Relaxed structures: Pd3S

The amount of Te in Pd3S was varied, by putting it in place of one S atom in cells of 32 and 16 atoms. In each cell the atoms and the lattice relaxed.

Pd3S (Cmcm), relaxed in optPBE-vdW (VASP):
{"group": "Cmcm", "cell": {"a": 7.49, "b": 5.43, "c": 6.41}, "sites": [["Pd", "4a", 0, 0, 0], ["Pd", "8g", 0.1946, 0.3443, 0.25], ["S", "4c", 0, 0.3102, 0.75]]}

Te substituting for S in Pd3S (Cmcm), 12.5% Te, relaxed in r2SCAN (our DFT code):
{"group": "Fmm2", "cell": {"a": 12.744, "b": 14.919, "c": 10.837}, "sites": [["Pd", "8c", 0, 0.0958, 0.456], ["Pd", "8c", 0, 0.1055, 0.9656], ["Pd", "8c", 0, 0.1509, 0.2081], ["Pd", "8c", 0, 0.1613, 0.7055], ["Pd", "8d", 0.1239, 0, 0.1269], ["Pd", "8d", 0.1321, 0, 0.6115], ["Pd", "16e", 0.1266, 0.2457, 0.3751], ["Pd", "16e", 0.2427, 0.0979, 0.7953], ["Pd", "16e", 0.2436, 0.1524, 0.0468], ["S", "4a", 0, 0, 0.2823], ["S", "8b", 0.25, 0.25, 0.2183], ["S", "8c", 0, 0.2452, 0.5275], ["S", "8d", 0.2404, 0, 0.9633], ["Te", "4a", 0, 0, 0.7835]]}

Te substituting for S in Pd3S (Cmcm), 12.5% Te, relaxed in PBEsol (our DFT code):
{"group": "Fmm2", "cell": {"a": 12.226, "b": 14.88, "c": 10.85}, "sites": [["Pd", "8c", 0, 0.0964, 0.4542], ["Pd", "8c", 0, 0.1079, 0.9673], ["Pd", "8c", 0, 0.1511, 0.2079], ["Pd", "8c", 0, 0.1594, 0.7048], ["Pd", "8d", 0.1242, 0, 0.1265], ["Pd", "8d", 0.1299, 0, 0.6116], ["Pd", "16e", 0.1269, 0.2455, 0.375], ["Pd", "16e", 0.241, 0.0979, 0.7949], ["Pd", "16e", 0.244, 0.1519, 0.0466], ["S", "4a", 0, 0, 0.2837], ["S", "8b", 0.25, 0.25, 0.2153], ["S", "8c", 0, 0.2443, 0.5307], ["S", "8d", 0.2418, 0, 0.9614], ["Te", "4a", 0, 0, 0.7904]]}

Te substituting for S in Pd3S (Cmcm), 12.5% Te, relaxed in optPBE-vdW (VASP):
{"group": "Fmm2", "cell": {"a": 12.703, "b": 15.195, "c": 11.011}, "sites": [["Pd", "8c", 0, 0.0959, 0.4555], ["Pd", "8c", 0, 0.1069, 0.9664], ["Pd", "8c", 0, 0.1511, 0.2085], ["Pd", "8c", 0, 0.1603, 0.7057], ["Pd", "8d", 0.1239, 0, 0.1263], ["Pd", "8d", 0.1311, 0, 0.6121], ["Pd", "16e", 0.1268, 0.2456, 0.375], ["Pd", "16e", 0.2422, 0.0978, 0.7948], ["Pd", "16e", 0.2438, 0.1521, 0.0464], ["S", "4a", 0, 0, 0.2824], ["S", "8b", 0.25, 0.25, 0.2172], ["S", "8c", 0, 0.2444, 0.5286], ["S", "8d", 0.2413, 0, 0.9625], ["Te", "4a", 0, 0, 0.7869]]}

Te substituting for S in Pd3S (Cmcm), 12.5% Te, relaxed in HSE06 (our DFT code):
{"group": "Fmm2", "cell": {"a": 12.669, "b": 14.926, "c": 10.805}, "sites": [["Pd", "8c", 0, 0.0961, 0.4524], ["Pd", "8c", 0, 0.1056, 0.9617], ["Pd", "8c", 0, 0.1511, 0.2045], ["Pd", "8c", 0, 0.1601, 0.7018], ["Pd", "8d", 0.1236, 0, 0.1269], ["Pd", "8d", 0.1324, 0, 0.6107], ["Pd", "16e", 0.1265, 0.2456, 0.3749], ["Pd", "16e", 0.2407, 0.0979, 0.7995], ["Pd", "16e", 0.243, 0.1524, 0.0508], ["S", "4a", 0, 0, 0.281], ["S", "8b", 0.25, 0.25, 0.2198], ["S", "8c", 0, 0.2453, 0.5258], ["S", "8d", 0.2393, 0, 0.9647], ["Te", "4a", 0, 0, 0.7817]]}

Te substituting for S in Pd3S (Cmcm), 25% Te, relaxed in r2SCAN (our DFT code):
{"group": "Imm2", "cell": {"a": 7.587, "b": 12.565, "c": 5.484}, "sites": [["Pd", "4c", 0.1839, 0.5, 0.3348], ["Pd", "4c", 0.2065, 0, 0.314], ["Pd", "4d", 0, 0.133, 0.0239], ["Pd", "4d", 0, 0.3747, 0.9965], ["Pd", "8e", 0.1963, 0.2472, 0.6599], ["S", "2b", 0, 0.5, 0.6883], ["S", "4d", 0, 0.2591, 0.3282], ["Te", "2a", 0, 0, 0.6774]]}

Te substituting for S in Pd3S (Cmcm), 25% Te, relaxed in PBEsol (our DFT code):
{"group": "Imm2", "cell": {"a": 7.599, "b": 11.906, "c": 5.505}, "sites": [["Pd", "4c", 0.1861, 0, 0.6638], ["Pd", "4c", 0.212, 0.5, 0.6853], ["Pd", "4d", 0, 0.126, 0.0061], ["Pd", "4d", 0, 0.369, 0.9717], ["Pd", "8e", 0.1965, 0.256, 0.3397], ["S", "2a", 0, 0, 0.3211], ["S", "4d", 0, 0.2398, 0.6666], ["Te", "2b", 0, 0.5, 0.3331]]}

Te substituting for S in Pd3S (Cmcm), 25% Te, relaxed in optPBE-vdW (VASP):
{"group": "Imm2", "cell": {"a": 7.743, "b": 12.464, "c": 5.575}, "sites": [["Pd", "4c", 0.1852, 0.5, 0.3338], ["Pd", "4c", 0.2091, 0, 0.314], ["Pd", "4d", 0, 0.1321, 0.0254], ["Pd", "4d", 0, 0.3744, 0.9955], ["Pd", "8e", 0.1967, 0.246, 0.6612], ["S", "2b", 0, 0.5, 0.6843], ["S", "4d", 0, 0.2594, 0.3306], ["Te", "2a", 0, 0, 0.6727]]}

Te substituting for S in Pd3S (Cmcm), 25% Te, relaxed in HSE06 (our DFT code):
{"group": "Imm2", "cell": {"a": 7.608, "b": 12.432, "c": 5.471}, "sites": [["Pd", "4c", 0.1862, 0.5, 0.3423], ["Pd", "4c", 0.208, 0, 0.3226], ["Pd", "4d", 0, 0.1327, 0.0253], ["Pd", "4d", 0, 0.3749, 0.9978], ["Pd", "8e", 0.1958, 0.2467, 0.6504], ["S", "2b", 0, 0.5, 0.6908], ["S", "4d", 0, 0.2591, 0.3262], ["Te", "2a", 0, 0, 0.6792]]}
